Relaxed structures: SiS2

A uniaxial stress strained SiS2 along [100]. Positive strain is tensile. The atoms and the rest of the lattice relaxed, so that the only stress is the imposed one.

SiS2 (Ibam), relaxed in PBEsol+D3 (GPAW):
{"group": "Ibam", "cell": {"a": 5.441, "b": 9.128, "c": 5.508}, "sites": [["S", "8j", 0.2192, 0.123, 0], ["Si", "4a", 0, 0, 0.25]]}

SiS2 (Ibam), +1.2% uniaxial strain along [100], relaxed in PBE+D3(BJ) (Quantum ESPRESSO):
{"group": "Ibam", "cell": {"a": 5.449, "b": 9.428, "c": 5.525}, "sites": [["S", "8j", 0.2165, 0.1203, 0], ["Si", "4a", 0, 0, 0.25]]}

SiS2 (Ibam), +1.2% uniaxial strain along [100], relaxed in PBEsol+D3 (GPAW):
{"group": "Ibam", "cell": {"a": 5.502, "b": 9.038, "c": 5.513}, "sites": [["S", "8j", 0.2177, 0.1235, 0], ["Si", "4a", 0, 0, 0.25]]}

SiS2 (Ibam), +1.2% uniaxial strain along [100], relaxed in r2SCAN+rVV10 (VASP):
{"group": "Ibam", "cell": {"a": 5.585, "b": 9.433, "c": 5.524}, "sites": [["S", "8j", 0.2098, 0.1192, 0], ["Si", "4a", 0, 0, 0.25]]}

SiS2 (Ibam), +1.2% uniaxial strain along [100], relaxed in LDA (CP2K):
{"group": "Ibam", "cell": {"a": 5.475, "b": 9.013, "c": 5.489}, "sites": [["S", "8j", 0.2159, 0.1229, 0], ["Si", "4a", 0, 0, 0.25]]}

SiS2 (Ibam), +2.4% uniaxial strain along [100], relaxed in PBE+D3(BJ) (Quantum ESPRESSO):
{"group": "Ibam", "cell": {"a": 5.514, "b": 9.336, "c": 5.528}, "sites": [["S", "8j", 0.2149, 0.1209, 0], ["Si", "4a", 0, 0, 0.25]]}

SiS2 (Ibam), +2.4% uniaxial strain along [100], relaxed in PBEsol+D3 (GPAW):
{"group": "Ibam", "cell": {"a": 5.567, "b": 8.948, "c": 5.517}, "sites": [["S", "8j", 0.2159, 0.1242, 0], ["Si", "4a", 0, 0, 0.25]]}

SiS2 (Ibam), +2.4% uniaxial strain along [100], relaxed in r2SCAN+rVV10 (VASP):
{"group": "Ibam", "cell": {"a": 5.651, "b": 9.345, "c": 5.527}, "sites": [["S", "8j", 0.208, 0.1198, 0], ["Si", "4a", 0, 0, 0.25]]}

SiS2 (Ibam), +2.4% uniaxial strain along [100], relaxed in LDA (CP2K):
{"group": "Ibam", "cell": {"a": 5.54, "b": 8.922, "c": 5.492}, "sites": [["S", "8j", 0.2142, 0.1235, 0], ["Si", "4a", 0, 0, 0.25]]}

SiS2 (Ibam), +3.6% uniaxial strain along [100], relaxed in PBE+D3(BJ) (Quantum ESPRESSO):
{"group": "Ibam", "cell": {"a": 5.578, "b": 9.248, "c": 5.53}, "sites": [["S", "8j", 0.2132, 0.1214, 0], ["Si", "4a", 0, 0, 0.25]]}

SiS2 (Ibam), +3.6% uniaxial strain along [100], relaxed in PBEsol+D3 (GPAW):
{"group": "Ibam", "cell": {"a": 5.632, "b": 8.862, "c": 5.521}, "sites": [["S", "8j", 0.214, 0.1248, 0], ["Si", "4a", 0, 0, 0.25]]}

SiS2 (Ibam), +3.6% uniaxial strain along [100], relaxed in r2SCAN+rVV10 (VASP):
{"group": "Ibam", "cell": {"a": 5.718, "b": 9.26, "c": 5.529}, "sites": [["S", "8j", 0.2061, 0.1205, 0], ["Si", "4a", 0, 0, 0.25]]}

SiS2 (Ibam), +3.6% uniaxial strain along [100], relaxed in LDA (CP2K):
{"group": "Ibam", "cell": {"a": 5.605, "b": 8.835, "c": 5.495}, "sites": [["S", "8j", 0.2123, 0.1242, 0], ["Si", "4a", 0, 0, 0.25]]}

SiS2 (Ibam), +3.6% uniaxial strain along [100], other dimensions held, relaxed in PBE+D3(BJ) (Quantum ESPRESSO):
{"group": "Ibam", "cell": {"a": 5.578, "b": 9.523, "c": 5.522}, "sites": [["S", "8j", 0.2115, 0.1193, 0], ["Si", "4a", 0, 0, 0.25]]}

SiS2 (Ibam), +3.6% uniaxial strain along [100], other dimensions held, relaxed in PBEsol+D3 (GPAW):
{"group": "Ibam", "cell": {"a": 5.632, "b": 9.135, "c": 5.508}, "sites": [["S", "8j", 0.212, 0.1229, 0], ["Si", "4a", 0, 0, 0.25]]}

SiS2 (Ibam), +3.6% uniaxial strain along [100], other dimensions held, relaxed in r2SCAN+rVV10 (VASP):
{"group": "Ibam", "cell": {"a": 5.718, "b": 9.526, "c": 5.521}, "sites": [["S", "8j", 0.2047, 0.1183, 0], ["Si", "4a", 0, 0, 0.25]]}

SiS2 (Ibam), +3.6% uniaxial strain along [100], other dimensions held, relaxed in LDA (CP2K):
{"group": "Ibam", "cell": {"a": 5.605, "b": 9.111, "c": 5.486}, "sites": [["S", "8j", 0.2102, 0.1222, 0], ["Si", "4a", 0, 0, 0.25]]}
